Relaxed structures: NaTlSe2S

In NaTlSe2S, every Tl atom was replaced by Al, Ga or In. Each began in the structure of NaTlSe2S, and the atoms and the lattice relaxed within its symmetry.

NaTlSe2S (Cm), relaxed in SG4 (VASP):
{"group": "Cm", "cell": {"a": 8.942, "b": 7.327, "c": 4.214, "beta": 107.29}, "sites": [["Na", "2a", 0.4996, 0.5, 0.9785], ["S", "2a", 0.2357, 0.5, 0.39], ["Se", "4b", 0.2643, 0.252, 0.0905], ["Tl", "2a", 0.4477, 0, 0.6731]]}

NaTlSe2S (Cm), relaxed in WC (GPAW):
{"group": "Cm", "cell": {"a": 8.806, "b": 7.348, "c": 4.216, "beta": 105.95}, "sites": [["Na", "2a", 0.0004, 0, 0.9545], ["S", "2a", 0.2315, 0.5, 0.3959], ["Se", "4b", 0.2687, 0.2514, 0.1016], ["Tl", "2a", 0.4423, 0, 0.6691]]}

NaTlSe2S (Cm), relaxed in rSCAN (GPAW):
{"group": "Cm", "cell": {"a": 8.94, "b": 7.402, "c": 4.511, "beta": 108.45}, "sites": [["Na", "2a", 0.4947, 0.5, 0.9644], ["S", "2a", 0.2363, 0.5, 0.3784], ["Se", "4b", 0.2671, 0.2547, 0.1066], ["Tl", "2a", 0.4464, 0, 0.6667]]}

NaTlSe2S (Cm), relaxed in HSE06 (our DFT code):
{"group": "Cm", "cell": {"a": 9.074, "b": 7.379, "c": 4.72, "beta": 110.94}, "sites": [["Na", "2a", 0.4922, 0.5, 0.9677], ["S", "2a", 0.2364, 0.5, 0.3692], ["Se", "4b", 0.2673, 0.258, 0.1109], ["Tl", "2a", 0.4485, 0, 0.6639]]}

NaTlSe2S (Cm), relaxed in HSEsol (VASP):
{"group": "Cm", "cell": {"a": 8.854, "b": 7.293, "c": 4.452, "beta": 108.66}, "sites": [["Na", "2a", 0.4966, 0.5, 0.9591], ["S", "2a", 0.2328, 0.5, 0.3786], ["Se", "4b", 0.2683, 0.2559, 0.1078], ["Tl", "2a", 0.4457, 0, 0.6696]]}

NaTlSe2S (Cm), relaxed in LDA (CP2K):
{"group": "Cm", "cell": {"a": 8.598, "b": 7.302, "c": 4.161, "beta": 105.37}, "sites": [["Na", "2a", 0.0017, 0, 0.9477], ["S", "2a", 0.2299, 0.5, 0.4029], ["Se", "4b", 0.2708, 0.2511, 0.1035], ["Tl", "2a", 0.4383, 0, 0.665]]}

NaAlSe2S (started in Cm), unstable to distortion according to a learned potential, relaxed in PBEsol (our DFT code) (doubtful: it relaxed to a cell whose proportions differ from the given one's by over 8%):
{"group": "Imm2", "cell": {"a": 3.787, "b": 8.177, "c": 7.457}, "sites": [["Al", "2a", 0, 0, 0.5086], ["Na", "2b", 0, 0.5, 0.5537], ["S", "2a", 0, 0, 0.809], ["Se", "4d", 0, 0.3237, 0.8873]]}

NaAlSe2S (Cm), unstable to distortion according to a learned potential, relaxed in SG4 (VASP):
{"group": "Cm", "cell": {"a": 8.363, "b": 8.147, "c": 3.776, "beta": 116.78}, "sites": [["Al", "2a", 0.4218, 0, 0.3354], ["Na", "2a", 0.4674, 0.5, 0.3795], ["S", "2a", 0.2211, 0.5, 0.6338], ["Se", "4b", 0.3006, 0.1769, 0.7143]]}

NaAlSe2S (Cm), unstable to distortion according to a learned potential, relaxed in WC (GPAW):
{"group": "Cm", "cell": {"a": 8.384, "b": 8.184, "c": 3.79, "beta": 116.86}, "sites": [["Al", "2a", 0.0783, 0.5, 0.4914], ["Na", "2a", 0.0329, 0, 0.4462], ["S", "2a", 0.2786, 0, 0.1918], ["Se", "4b", 0.1993, 0.3234, 0.1124]]}

NaAlSe2S (Cm), unstable to distortion according to a learned potential, relaxed in HSE06 (our DFT code):
{"group": "Cm", "cell": {"a": 8.483, "b": 8.384, "c": 3.823, "beta": 116.69}, "sites": [["Al", "2a", 0.4336, 0, 0.3474], ["Na", "2a", 0.4573, 0.5, 0.3689], ["S", "2a", 0.2213, 0.5, 0.6337], ["Se", "4b", 0.2997, 0.1611, 0.7136]]}

NaGaSe2S (started in Cm), unstable to distortion according to a learned potential, relaxed in PBEsol (our DFT code) (doubtful: it relaxed to a cell whose proportions differ from the given one's by over 8%):
{"group": "Imm2", "cell": {"a": 3.834, "b": 8.113, "c": 7.476}, "sites": [["Ga", "2a", 0, 0, 0.5036], ["Na", "2b", 0, 0.5, 0.557], ["S", "2a", 0, 0, 0.8088], ["Se", "4d", 0, 0.3153, 0.8883]]}

NaGaSe2S (Cm), unstable to distortion according to a learned potential, relaxed in SG4 (VASP):
{"group": "Cm", "cell": {"a": 8.406, "b": 8.088, "c": 3.824, "beta": 117.05}, "sites": [["Ga", "2a", 0.4172, 0, 0.3304], ["Na", "2a", 0.4706, 0.5, 0.3836], ["S", "2a", 0.2211, 0.5, 0.6341], ["Se", "4b", 0.3014, 0.185, 0.7146]]}

NaGaSe2S (Cm), unstable to distortion according to a learned potential, relaxed in WC (GPAW):
{"group": "Cm", "cell": {"a": 8.426, "b": 8.121, "c": 3.842, "beta": 117.09}, "sites": [["Ga", "2a", 0.0852, 0.5, 0.4982], ["Na", "2a", 0.0288, 0, 0.4425], ["S", "2a", 0.2777, 0, 0.191], ["Se", "4b", 0.1984, 0.3138, 0.1112]]}

NaGaSe2S (Cm), unstable to distortion according to a learned potential, relaxed in rSCAN (GPAW):
{"group": "Cm", "cell": {"a": 8.422, "b": 8.216, "c": 3.839, "beta": 117.07}, "sites": [["Ga", "2a", 0.0819, 0.5, 0.4947], ["Na", "2a", 0.0313, 0, 0.4453], ["S", "2a", 0.2776, 0, 0.191], ["Se", "4b", 0.1988, 0.319, 0.1116]]}

NaGaSe2S (Cm), unstable to distortion according to a learned potential, relaxed in HSEsol (VASP):
{"group": "Cm", "cell": {"a": 8.404, "b": 8.11, "c": 3.81, "beta": 116.86}, "sites": [["Ga", "2a", 0.0777, 0.5, 0.4902], ["Na", "2a", 0.0333, 0, 0.448], ["S", "2a", 0.2795, 0, 0.1934], ["Se", "4b", 0.1989, 0.3214, 0.1113]]}

NaAlSe2S (Cm), held on the lattice of NaTlSe2S, relaxed in r2SCAN (our DFT code):
{"group": "Cm", "cell": {"a": 8.948, "b": 7.41, "c": 4.53, "beta": 108.72}, "sites": [["Al", "2a", 0.4778, 0, 0.3676], ["Na", "2a", 0.4634, 0.5, 0.059], ["S", "2a", 0.2294, 0.5, 0.4726], ["Se", "4b", 0.2705, 0.1946, 0.1617]]}

NaAlSe2S (Cm), held on the lattice of NaTlSe2S, relaxed in PBEsol (our DFT code):
{"group": "Cm", "cell": {"a": 8.85, "b": 7.345, "c": 4.244, "beta": 106.63}, "sites": [["Al", "2a", 0.4613, 0, 0.4209], ["Na", "2a", 0.4832, 0.5, 0.0297], ["S", "2a", 0.2172, 0.5, 0.4708], ["Se", "4b", 0.275, 0.2129, 0.1506]]}

NaAlSe2S (Cm), held on the lattice of NaTlSe2S, relaxed in SG4 (VASP):
{"group": "Cm", "cell": {"a": 8.901, "b": 7.325, "c": 4.227, "beta": 106.97}, "sites": [["Al", "2a", 0.4632, 0, 0.4245], ["Na", "2a", 0.4822, 0.5, 0.0314], ["S", "2a", 0.2166, 0.5, 0.4649], ["Se", "4b", 0.2748, 0.2113, 0.151]]}

NaAlSe2S (Cm), held on the lattice of NaTlSe2S, relaxed in WC (GPAW):
{"group": "Cm", "cell": {"a": 8.769, "b": 7.352, "c": 4.221, "beta": 105.61}, "sites": [["Al", "2a", 0.4565, 0, 0.4477], ["Na", "2a", 0.4854, 0.5, 0.0086], ["S", "2a", 0.2141, 0.5, 0.4687], ["Se", "4b", 0.2778, 0.2145, 0.1489]]}

NaAlSe2S (Cm), held on the lattice of NaTlSe2S, relaxed in rSCAN (GPAW):
{"group": "Cm", "cell": {"a": 8.941, "b": 7.403, "c": 4.51, "beta": 108.43}, "sites": [["Al", "2a", 0.4763, 0, 0.3693], ["Na", "2a", 0.4652, 0.5, 0.0567], ["S", "2a", 0.2281, 0.5, 0.4734], ["Se", "4b", 0.271, 0.1964, 0.1617]]}

NaAlSe2S (Cm), held on the lattice of NaTlSe2S, relaxed in HSE06 (our DFT code):
{"group": "Cm", "cell": {"a": 9.077, "b": 7.381, "c": 4.718, "beta": 110.85}, "sites": [["Al", "2a", 0.4892, 0, 0.3614], ["Na", "2a", 0.4475, 0.5, 0.0564], ["S", "2a", 0.236, 0.5, 0.4683], ["Se", "4b", 0.2695, 0.1808, 0.1683]]}

NaAlSe2S (Cm), held on the lattice of NaTlSe2S, relaxed in HSEsol (VASP):
{"group": "Cm", "cell": {"a": 8.871, "b": 7.285, "c": 4.447, "beta": 108.73}, "sites": [["Al", "2a", 0.4827, 0, 0.3794], ["Na", "2a", 0.4593, 0.5, 0.0614], ["S", "2a", 0.2322, 0.5, 0.4676], ["Se", "4b", 0.2687, 0.1873, 0.1572]]}
